Relaxed structures: Mg2La3Pt2AuIn

One point defect at a time was put into Mg2La3Pt2AuIn: Mg-on-In antisite; La interstitial. The perfect cell has 36 atoms. Its lattice was held, and the atoms relaxed.

Mg2La3Pt2AuIn (Amm2), relaxed in PBEsol:
{"group": "Amm2", "cell": {"a": 4.193, "b": 13.16, "c": 7.609}, "sites": [["Au", "2a", 0, 0, 0.5919], ["In", "2b", 0.5, 0, 0.3365], ["La", "2a", 0, 0, 0.0025], ["La", "4d", 0, 0.2076, 0.3665], ["Mg", "4e", 0.5, 0.1225, 0.699], ["Pt", "4e", 0.5, 0.168, 0.0752]]}

A neutral Mg-on-In antisite in Mg2La3Pt2AuIn (Amm2), 36-atom cell, relaxed in r2SCAN:
{"group": "Amm2", "cell": {"a": 13.326, "b": 8.456, "c": 15.417}, "sites": [["Au", "4d", 0, 0.2478, 0.4562], ["Au", "4e", 0.5, 0.2495, 0.7025], ["In", "2a", 0, 0, 0.0823], ["In", "2b", 0.5, 0, 0.3303], ["In", "2b", 0.5, 0, 0.8302], ["La", "4d", 0, 0.2482, 0.2493], ["La", "4e", 0.5, 0.2495, 0.4979], ["La", "8f", 0.2096, 0.2476, 0.0671], ["La", "8f", 0.2921, 0.2483, 0.3164], ["Mg", "2a", 0, 0, 0.579], ["Mg", "4c", 0.1213, 0, 0.4011], ["Mg", "4c", 0.1214, 0, 0.902], ["Mg", "4c", 0.3791, 0, 0.6506], ["Mg", "4c", 0.3798, 0, 0.1511], ["Pt", "4c", 0.1641, 0, 0.7097], ["Pt", "4c", 0.1695, 0, 0.2142], ["Pt", "4c", 0.3298, 0, 0.9624], ["Pt", "4c", 0.331, 0, 0.4628]]}

A neutral Mg-on-In antisite in Mg2La3Pt2AuIn (Amm2), 36-atom cell, relaxed in PBEsol:
{"group": "Amm2", "cell": {"a": 13.16, "b": 8.386, "c": 15.219}, "sites": [["Au", "4d", 0, 0.2481, 0.4567], ["Au", "4e", 0.5, 0.2495, 0.7039], ["In", "2a", 0, 0, 0.0831], ["In", "2b", 0.5, 0, 0.3315], ["In", "2b", 0.5, 0, 0.8317], ["La", "4d", 0, 0.2487, 0.2497], ["La", "4e", 0.5, 0.2494, 0.4986], ["La", "8f", 0.209, 0.2478, 0.0668], ["La", "8f", 0.2925, 0.2486, 0.3162], ["Mg", "2a", 0, 0, 0.5804], ["Mg", "4c", 0.1224, 0, 0.4002], ["Mg", "4c", 0.1227, 0, 0.901], ["Mg", "4c", 0.3776, 0, 0.65], ["Mg", "4c", 0.3785, 0, 0.1505], ["Pt", "4c", 0.1646, 0, 0.71], ["Pt", "4c", 0.1687, 0, 0.2132], ["Pt", "4c", 0.3309, 0, 0.9622], ["Pt", "4c", 0.3316, 0, 0.4622]]}

A neutral La interstitial in Mg2La3Pt2AuIn (Amm2), 36-atom cell, relaxed in r2SCAN:
37
Lattice="8.4564 0 0 4.2282 0 -7.7083 0 13.3256 0" pbc="T T T"
La 8.639 0.82 -7.41
Pt 10.46 11.183 -7.263
Pt 6.315 2.34 -7.1
Pt 10.826 2.401 -7.132
Au 4.305 6.632 -6.975
Au 8.525 6.595 -6.977
Pt 6.249 11.034 -6.906
Mg 10.615 8.237 -6.315
Mg 6.405 5.029 -6.197
Mg 10.659 5.031 -6.237
Mg 6.416 8.241 -6.172
La 8.537 10.581 -5.258
In 10.758 0.038 -5.155
In 6.339 0.024 -5.13
La 4.142 10.475 -4.926
La 4.306 2.779 -4.839
La 8.535 2.956 -4.77
La 4.247 6.591 -3.92
La 8.582 6.696 -3.89
Pt 2.095 8.919 -3.469
Au 8.558 0.221 -3.307
Pt 2.199 4.43 -3.323
Pt 6.422 4.428 -3.318
Pt 6.477 8.705 -3.345
Au 4.248 13.308 -3.029
Mg 1.86 11.633 -2.724
Mg 6.41 1.659 -2.355
Mg 2.224 1.632 -2.302
La 6.606 11.423 -2.345
In 2.121 6.544 -1.256
In 6.522 6.571 -1.313
La 4.28 8.901 -1.291
La 8.558 3.86 -1.056
La 4.315 4.009 -1.085
La 8.729 9.302 -0.945
Mg 3.796 11.7 -0.872
La 0.156 13.307 -0.034

A neutral La interstitial in Mg2La3Pt2AuIn (Amm2), 36-atom cell, relaxed in PBEsol:
37
Lattice="8.3861 0 0 4.193 0 -7.6093 0 13.1596 0" pbc="T T T"
La 8.557 0.836 -7.309
Pt 10.419 11.039 -7.123
Pt 6.233 2.307 -7.001
Pt 10.762 2.364 -7.03
Au 8.452 6.507 -6.921
Au 4.264 6.559 -6.901
Pt 6.179 10.897 -6.859
Mg 10.513 8.172 -6.226
Mg 6.341 4.956 -6.111
Mg 10.575 4.962 -6.137
Mg 6.367 8.155 -6.11
La 8.45 10.467 -5.168
In 6.279 0.016 -5.082
In 10.679 0.031 -5.103
La 4.272 2.737 -4.757
La 4.128 10.348 -4.843
La 8.459 2.904 -4.719
La 4.219 6.513 -3.871
La 8.491 6.592 -3.858
Pt 2.065 8.774 -3.4
Au 8.497 0.208 -3.296
Pt 2.177 4.375 -3.275
Pt 6.367 4.375 -3.271
Pt 6.432 8.605 -3.31
Au 4.222 13.134 -3.002
Mg 1.854 11.46 -2.635
Mg 2.202 1.627 -2.263
Mg 6.364 1.64 -2.304
La 6.576 11.299 -2.308
In 2.095 6.47 -1.271
In 6.454 6.488 -1.306
La 4.231 8.793 -1.301
La 4.275 3.954 -1.068
La 8.483 3.827 -1.05
La 8.61 9.178 -0.94
Mg 3.836 11.556 -0.836
La 0.145 13.142 -0.051
